Trigonal LaY2GaO6 from first principles

LaY2GaO6 was derived from LaY2ScO6 (P3m1; itself made from La2O3 by substitution) by replacing Sc by Ga.

Method
VASP relaxed the cell in PBEsol, with PBE PAW potentials (O, Ga_d, Y_sv, La), a 520 eV cutoff, Gaussian smearing of 0.1 eV. That geometry also served for the hybrid HSEsol (our DFT code). A copy was also relaxed with the machine-learned potential MACE-MPA-0.

Computing times, on virtual CPUs of a shared Intel Xeon (Granite Rapids) server
Method | k-points | One run
PBEsol (VASP) | 11×11×3 | not given
r2SCAN (our DFT code) | 11×11×3 | 50 s on 1 CPU
HSEsol (our DFT code) | 6×6×2 | 3.4 min on 1 CPU
MACE-MPA-0 | n/a | under 1 s on 1 CPU
One run is the wall time to compute the 10-atom cell from scratch, at fixed geometry with those k-points, plus any analysis of its bands, orbitals and charges, which differs between methods.

A machine-learned potential finds that this structure, once disturbed, distorts and gains at least 177 meV per atom.

Structure
Trigonal, P3m1 (No. 156), with a = 3.641 Å, c = 11.378 Å
O 1c (2/3, 1/3, 0.1537), 1b (1/3, 2/3, 0.3003), 1a (0, 0, 0.0132), 1c (2/3, 1/3, 0.6927), 1b (1/3, 2/3, 0.8423), 1a (0, 0, 0.4793)
Ga 1b (1/3, 2/3, 0.1275)
Y 1c (2/3, 1/3, 0.3594), 1c (2/3, 1/3, 0.9034)
La 1b (1/3, 2/3, 0.6283)

La has 7 O at 2.23 to 2.70 Å; Ga has 7 O at 1.97 to 2.47 Å.

Properties
Band gap (eV): PBEsol gives 2.05, HSEsol gives 3.31
Formation energy (eV/atom): PBEsol gives −2.995, MACE-MPA-0 gives −3.031
Volume per atom (Å³): PBEsol gives 13.06, MACE-MPA-0 gives 13.66
Harmonic-mean electron mass (m_e): PBEsol gives 0.638

In PBEsol the gap is indirect; the valence edge is mainly O p; the conduction edge is mainly Ga s and O p.

Stability
At 0 K, MACE-MPA-0 finds it unstable, with imaginary vibration at the zone centre (down to 85i cm⁻¹).